Relaxed structures: YSc2N3

The amount of Ge in YSc2N3 was varied, by putting it in place of one N atom (site 1 of 4) in cells of 24 and 12 atoms. In each cell the atoms and the lattice relaxed.

Ge substituting for N (site 1 of 4) in YSc2N3 (P2/m), 8.33% Ge, relaxed in PBEsol (Quantum ESPRESSO):
{"group": "C2/m", "cell": {"a": 11.433, "b": 6.619, "c": 9.956, "beta": 124.69}, "sites": [["Ge", "2d", 0, 0.5, 0.5], ["N", "2c", 0, 0, 0.5], ["N", "4f", 0.25, 0.25, 0.5], ["N", "4i", 0.0072, 0.5, 0.8461], ["N", "4i", 0.0126, 0, 0.8434], ["N", "8j", 0.2463, 0.2531, 0.1542], ["Sc", "4g", 0, 0.2634, 0], ["Sc", "4i", 0.2454, 0.5, 0.9968], ["Sc", "8j", 0.0127, 0.2343, 0.6897], ["Y", "4i", 0.2275, 0, 0.3111], ["Y", "4i", 0.249, 0, 0.6625]]}

Ge substituting for N (site 1 of 4) in YSc2N3 (P2/m), 16.7% Ge, relaxed in PBEsol (Quantum ESPRESSO):
12
Lattice="0 -3.2676 0 -5.7078 0 -0.2455 -0.3466 0 -8.8366" pbc="T T T"
N -4.162 -1.634 -7.692
N -1.373 0 -7.617
Sc -2.385 -1.634 -6.557
Y -5.32 0 -6.239
Ge -3.027 0 -4.541
N -0.173 -1.634 -4.418
Y -0.734 0 -2.843
Sc -3.67 -1.634 -2.526
N -4.682 0 -1.465
N -1.892 -1.634 -1.39
Sc -2.854 0 -0.123
Sc 0 -1.634 0
